Crystal record: Sr2FeO3F (P4/nmm)

The starting structure is Materials Project mp-19293.

VASP relaxed the atoms and the lattice in PBE+U, with PBE PAW potentials (O, F, Fe_pv, Sr_sv), a 520 eV cutoff, Gaussian smearing of 0.05 eV, U = 5.3 eV on Fe d and 4×4×2 k-points along the computed cell's own vectors. r2SCAN was run once at that geometry, with no U, from the same starting spins. The spins are collinear and spin–orbit coupling is left out, so no moment has an orbital part. An atom's moment is the part within a sphere round it, so the atoms' moments needn't add up to the cell's. In a test, such moments on V to Ni lay typically 0.2 to 0.4 μB from measured ordered moments. In a test, a search of spin orders like the one below ended with antiparallel spins for three in four known antiferromagnets, and with parallel ones for seven in eight ferromagnets.

Computing times, on virtual CPUs of a shared Intel Xeon server
Method | k-points | Work | Runs | Total CPU time
PBE+U (VASP) | 4×4×2 | 1 cell of 28 atoms, relaxed | 8 | 6.4 h
r2SCAN (VASP) | 4×4×2 | 1 cell of 28 atoms, fixed geometry | 1 | 2.3 h
A total includes any relaxation, mostly from another method's geometry, and further runs for band edges, spin states, other properties or references, whose cells and meshes can differ.

The PBE+U formation energy is against the pure elements, each relaxed by the same method but with no U on Fe. It includes the fitted corrections of Wang et al. (2021) that the Materials Project uses: −0.687 eV for each O, −0.462 eV for each F and −2.256 eV for each Fe. In a test on known compounds, such values lay typically 0.05 eV per atom from measured enthalpies, and over 0.18 in one case of ten. It doesn't show whether the crystal is stable against other compounds.

The crystal is tetragonal (P4/nmm). Its 28-atom cell in extended XYZ format, in Å:
28
Lattice="-3.9091 -3.9091 0 -3.9091 3.9091 0 0 0 -13.2655" pbc="T T T"
O 0 0 -9.894
O 0 0 -3.372
O -1.955 -1.955 -9.894
O -1.955 -1.955 -3.372
O -5.864 0 -12.17
O -3.909 -1.955 -1.096
O -3.909 0 -9.894
O -3.909 0 -3.372
O -1.955 1.955 -9.894
O -1.955 1.955 -3.372
O -1.955 0 -12.17
O -3.909 1.955 -1.096
F -5.864 0 -7.502
F -3.909 -1.955 -5.764
F -1.955 0 -7.502
F -3.909 1.955 -5.764
Fe -5.864 0 -10.235
Fe -3.909 -1.955 -3.031
Fe -1.955 0 -10.235
Fe -3.909 1.955 -3.031
Sr -3.909 -1.955 -11.887
Sr -5.864 0 -1.378
Sr -3.909 -1.955 -8.272
Sr -5.864 0 -4.993
Sr -3.909 1.955 -11.887
Sr -1.955 0 -1.378
Sr -3.909 1.955 -8.272
Sr -1.955 0 -4.993

Spin moments in μB, in the same order of atoms:
PBE+U: 0.00 0.00 0.00 0.00 0.15 0.15 0.00 0.00 0.00 0.00 −0.15 −0.15 0.00 0.00 0.00 0.00 4.16 4.16 −4.16 −4.16 0.01 0.01 0.00 0.00 −0.01 −0.01 0.00 0.00
r2SCAN: 0.00 0.00 0.00 0.00 0.19 0.19 0.00 0.00 0.00 0.00 −0.19 −0.19 0.00 0.00 0.00 0.00 3.91 3.91 −3.91 −3.91 0.01 0.01 0.00 0.00 −0.01 −0.01 0.00 0.00

Net spin moment of the 28-atom cell: PBE+U gives 0.00 μB, r2SCAN gives 0.00 μB
Formation energy: PBE+U gives −2.911 eV/atom
Volume: PBE+U gives 14.48 Å³ per atom

In PBE+U the state given has antiparallel spins that cancel, and a gap at the computed k-points. Its spins started with sizes of 5 μB on Fe. The cell was doubled to hold this order. The crystal was first relaxed from a start with parallel spins, and two other patterns of signs were then tried at that geometry. The lower lay 164 meV per atom of Fe below the first state, so it was relaxed in its turn and is the one given. The first had parallel spins, with a net moment of 20.00 μB for this cell. An order that wasn't tried may lie lower. The relaxation kept the symmetry of the atoms and their starting spins. Any distortions of under 0.02 Å were then averaged out.

The measured lattice constant a is 3.8544 Å (Hector et al., 2001; one of 2 reports), while PBE+U gives 3.909 Å. The measured lattice constant c is 13.1466 Å (Hector et al., 2001; one of 2 reports), while PBE+U gives 13.265 Å.